Relaxed structures: MgC2

In MgC2, one Mg atom in 16 was replaced by As or Pd. All runs used one cell of 48 atoms, in which the atoms and the lattice relaxed.

MgC2 (P42/mnm), relaxed in GAM (VASP):
{"group": "P4_2/mnm", "cell": {"a": 3.948, "c": 5.065}, "sites": [["C", "4g", 0.1127, 0.1127, 0.5], ["Mg", "2a", 0, 0, 0]]}

As substituting for Mg in MgC2 (P42/mnm), 1 in 16, spin-polarized, relaxed in HSE06 (our DFT code) (doubtful: the cell's symmetry or starting geometry may have kept it from a lower structure):
{"group": "Immm", "cell": {"a": 9.875, "b": 11.18, "c": 11.182}, "sites": [["As", "2a", 0, 0, 0], ["C", "4g", 0, 0.1997, 0], ["C", "4g", 0, 0.3106, 0], ["C", "4h", 0, 0.1958, 0.5], ["C", "4h", 0, 0.307, 0.5], ["C", "8l", 0, 0.0556, 0.2698], ["C", "8l", 0, 0.4444, 0.2554], ["C", "8m", 0.2451, 0, 0.056], ["C", "8m", 0.2467, 0.5, 0.0556], ["C", "16o", 0.2498, 0.252, 0.1944], ["Mg", "2b", 0, 0.5, 0.5], ["Mg", "2c", 0, 0, 0.5], ["Mg", "2d", 0, 0.5, 0], ["Mg", "8l", 0, 0.2502, 0.2658], ["Mg", "8m", 0.2484, 0, 0.25], ["Mg", "8n", 0.2455, 0.2608, 0]]}

As substituting for Mg in MgC2 (P42/mnm), 1 in 16, spin-polarized, relaxed in PBEsol (our DFT code) (doubtful: the cell's symmetry or starting geometry may have kept it from a lower structure):
{"group": "Immm", "cell": {"a": 9.79, "b": 11.16, "c": 11.16}, "sites": [["As", "2a", 0, 0, 0], ["C", "4g", 0, 0.1987, 0], ["C", "4g", 0, 0.3108, 0], ["C", "4h", 0, 0.195, 0.5], ["C", "4h", 0, 0.3074, 0.5], ["C", "8l", 0, 0.0562, 0.2687], ["C", "8l", 0, 0.4438, 0.2544], ["C", "8m", 0.2448, 0, 0.0566], ["C", "8m", 0.2472, 0.5, 0.0562], ["C", "16o", 0.25, 0.2521, 0.1938], ["Mg", "2b", 0, 0.5, 0.5], ["Mg", "2c", 0, 0, 0.5], ["Mg", "2d", 0, 0.5, 0], ["Mg", "8l", 0, 0.2501, 0.2635], ["Mg", "8m", 0.2487, 0, 0.25], ["Mg", "8n", 0.2466, 0.2603, 0]]}

As substituting for Mg in MgC2 (P42/mnm), 1 in 16, spin-polarized, relaxed in r2SCAN (our DFT code) (doubtful: the cell's symmetry or starting geometry may have kept it from a lower structure):
{"group": "Immm", "cell": {"a": 9.855, "b": 11.2, "c": 11.205}, "sites": [["As", "2a", 0, 0, 0], ["C", "4g", 0, 0.1997, 0], ["C", "4g", 0, 0.3106, 0], ["C", "4h", 0, 0.1957, 0.5], ["C", "4h", 0, 0.307, 0.5], ["C", "8l", 0, 0.0557, 0.2699], ["C", "8l", 0, 0.4443, 0.2552], ["C", "8m", 0.2459, 0, 0.056], ["C", "8m", 0.2466, 0.5, 0.0556], ["C", "16o", 0.2499, 0.2521, 0.1944], ["Mg", "2b", 0, 0.5, 0.5], ["Mg", "2c", 0, 0, 0.5], ["Mg", "2d", 0, 0.5, 0], ["Mg", "8l", 0, 0.2502, 0.2666], ["Mg", "8m", 0.2486, 0, 0.25], ["Mg", "8n", 0.2453, 0.2613, 0]]}

As substituting for Mg in MgC2 (P42/mnm), 1 in 16, spin-polarized, relaxed in GAM (VASP) (doubtful: the cell's symmetry or starting geometry may have kept it from a lower structure):
{"group": "Immm", "cell": {"a": 10.124, "b": 11.242, "c": 11.244}, "sites": [["As", "2a", 0, 0, 0], ["C", "4i", 0, 0, 0.2001], ["C", "4i", 0, 0, 0.3117], ["C", "4j", 0, 0.5, 0.1955], ["C", "4j", 0, 0.5, 0.3076], ["C", "8l", 0, 0.2574, 0.4439], ["C", "8l", 0, 0.2712, 0.0561], ["C", "8n", 0.2437, 0.0564, 0], ["C", "8n", 0.2457, 0.0561, 0.5], ["C", "16o", 0.2497, 0.194, 0.2517], ["Mg", "2b", 0, 0.5, 0.5], ["Mg", "2c", 0, 0, 0.5], ["Mg", "2d", 0, 0.5, 0], ["Mg", "8l", 0, 0.2709, 0.2503], ["Mg", "8m", 0.241, 0, 0.2596], ["Mg", "8n", 0.2481, 0.2501, 0]]}

Pd substituting for Mg in MgC2 (P42/mnm), 1 in 16, relaxed in HSE06 (our DFT code) (doubtful: the cell's symmetry or starting geometry may have kept it from a lower structure):
{"group": "Immm", "cell": {"a": 9.797, "b": 11.025, "c": 11.197}, "sites": [["C", "4g", 0, 0.1821, 0], ["C", "4g", 0, 0.2951, 0], ["C", "4h", 0, 0.196, 0.5], ["C", "4h", 0, 0.3085, 0.5], ["C", "8l", 0, 0.0562, 0.2724], ["C", "8l", 0, 0.4437, 0.2569], ["C", "8m", 0.2303, 0, 0.0561], ["C", "8m", 0.2432, 0.5, 0.0556], ["C", "16o", 0.2495, 0.2511, 0.1945], ["Mg", "2b", 0, 0.5, 0.5], ["Mg", "2c", 0, 0, 0.5], ["Mg", "2d", 0, 0.5, 0], ["Mg", "8l", 0, 0.2498, 0.2647], ["Mg", "8m", 0.2454, 0, 0.2499], ["Mg", "8n", 0.2441, 0.2568, 0], ["Pd", "2a", 0, 0, 0]]}

Pd substituting for Mg in MgC2 (P42/mnm), 1 in 16, relaxed in PBEsol (our DFT code) (doubtful: the cell's symmetry or starting geometry may have kept it from a lower structure):
{"group": "Immm", "cell": {"a": 9.711, "b": 11.009, "c": 11.178}, "sites": [["C", "4g", 0, 0.1808, 0], ["C", "4g", 0, 0.2952, 0], ["C", "4h", 0, 0.1953, 0.5], ["C", "4h", 0, 0.309, 0.5], ["C", "8l", 0, 0.0568, 0.2727], ["C", "8l", 0, 0.4432, 0.2566], ["C", "8m", 0.2285, 0, 0.0567], ["C", "8m", 0.2434, 0.5, 0.0561], ["C", "16o", 0.2496, 0.2515, 0.1939], ["Mg", "2b", 0, 0.5, 0.5], ["Mg", "2c", 0, 0, 0.5], ["Mg", "2d", 0, 0.5, 0], ["Mg", "8l", 0, 0.2497, 0.2622], ["Mg", "8m", 0.2457, 0, 0.2498], ["Mg", "8n", 0.2456, 0.2579, 0], ["Pd", "2a", 0, 0, 0]]}

Pd substituting for Mg in MgC2 (P42/mnm), 1 in 16, relaxed in r2SCAN (our DFT code) (doubtful: the cell's symmetry or starting geometry may have kept it from a lower structure):
{"group": "Immm", "cell": {"a": 9.774, "b": 11.046, "c": 11.218}, "sites": [["C", "4g", 0, 0.1819, 0], ["C", "4g", 0, 0.2951, 0], ["C", "4h", 0, 0.1959, 0.5], ["C", "4h", 0, 0.3084, 0.5], ["C", "8l", 0, 0.0562, 0.272], ["C", "8l", 0, 0.4437, 0.2568], ["C", "8m", 0.2311, 0, 0.0561], ["C", "8m", 0.2432, 0.5, 0.0556], ["C", "16o", 0.2496, 0.2512, 0.1945], ["Mg", "2b", 0, 0.5, 0.5], ["Mg", "2c", 0, 0, 0.5], ["Mg", "2d", 0, 0.5, 0], ["Mg", "8l", 0, 0.2498, 0.2646], ["Mg", "8m", 0.2456, 0, 0.2499], ["Mg", "8n", 0.2444, 0.2573, 0], ["Pd", "2a", 0, 0, 0]]}

Pd substituting for Mg in MgC2 (P42/mnm), 1 in 16, relaxed in GAM (VASP) (doubtful: the cell's symmetry or starting geometry may have kept it from a lower structure):
{"group": "Immm", "cell": {"a": 10.048, "b": 11.09, "c": 11.255}, "sites": [["C", "4g", 0, 0.1824, 0], ["C", "4g", 0, 0.2963, 0], ["C", "4h", 0, 0.1955, 0.5], ["C", "4h", 0, 0.3089, 0.5], ["C", "8l", 0, 0.0566, 0.2725], ["C", "8l", 0, 0.4433, 0.2578], ["C", "8m", 0.2316, 0, 0.0565], ["C", "8m", 0.2419, 0.5, 0.056], ["C", "16o", 0.2496, 0.2509, 0.194], ["Mg", "2b", 0, 0.5, 0.5], ["Mg", "2c", 0, 0, 0.5], ["Mg", "2d", 0, 0.5, 0], ["Mg", "8l", 0, 0.2501, 0.2695], ["Mg", "8m", 0.2445, 0, 0.25], ["Mg", "8n", 0.2399, 0.2552, 0], ["Pd", "2a", 0, 0, 0]]}
